Computed properties of Sc5CoGa4 (P4/mmm)

The starting structure is a calculated one from the Alexandria database (agm003644582).

How was it computed?
Structure relaxed by PBEsol in the program VASP. Also run on that structure: the hybrid HSE06 (VASP).

Computing times, on virtual CPUs of a shared Intel Xeon server
Method | k-points | One run
PBEsol (VASP) | 9×9×2 | not given
MS-PBEl (VASP) | 9×9×2 | not given
SCAN (VASP) | 9×9×2 | not given
HSE06 (VASP) | 10×10×2 | not given
PBEsol+DMFT (w2dynamics) | 12×12×2 | 8 min on 8 CPUs
One run is the wall time to compute the 10-atom cell from scratch, at fixed geometry with those k-points, plus any analysis of its bands, orbitals and charges, which differs between methods. HSE06 (VASP) takes its exact exchange from every second k-point along each axis. DMFT's k-points and times are for primitive cells, which can have fewer atoms, and one run covers its bands and all the iterations of its loop.

The orbital moments come from the runs for the magnetic anisotropy, which add spin-orbit coupling to each method's collinear density on a finer k-mesh than the one listed (in the first method, 20×20×4), with the spins along the crystal's main axis of symmetry. The element is Co. Such a moment is a mean over its atoms, is positive along an atom's spin, and counts only what lies near the atom, in a way that differs between programs. In tests, PBEsol's were about right for Ni, but 25 to 40% below the measured ones for Fe and Co. HSE06 tends to make a metal's bands too wide and its moments too large, so a GGA is often nearer to measurement. The spins were started parallel, and another order may lie lower.

Where are the atoms?
The crystal is tetragonal (P4/mmm). Its primitive cell in extended XYZ format, in Å:
10
Lattice="-3.2017 0 0 0 -3.2017 0 0 0 17.0081" pbc="T T T"
Sc 0 0 0
Sc 0 0 3.533
Sc 0 0 13.475
Sc 0 0 7.023
Sc 0 0 9.985
Co -1.601 -1.601 8.504
Ga -1.601 -1.601 1.769
Ga -1.601 -1.601 15.239
Ga -1.601 -1.601 5.286
Ga -1.601 -1.601 11.722

What does the calculation predict?
Property | Method and value
Formation energy (eV/atom) | PBEsol gives −0.596
Spin moment per atom (μB) | PBEsol gives 0.06, HSE06 gives 0.08
Volume per atom (Å³) | PBEsol gives 17.43
Orbital moment of the most magnetic element (μB) | PBEsol gives 0.038

It has no band gap in PBEsol, and the states at the Fermi level are mainly Sc d and Co d. It has none in HSE06 either. SCAN in the program GPAW has no result, as it didn't converge within the allowed steps. Dynamical mean-field theory (PBEsol+DMFT in w2dynamics; U = 7.3 eV and J = 0.88 eV on Co d) describes the paramagnet at 600 K. Such results depend on U and J. The paramagnet is a Fermi liquid. It has a mass enhancement of 1.3 and no large unscreened d moment.

What is known of its stability?
At 0 K, the machine-learned potential SevenNet-0 finds it unstable, with imaginary vibration in a supercell of 40 atoms (down to 33i cm⁻¹).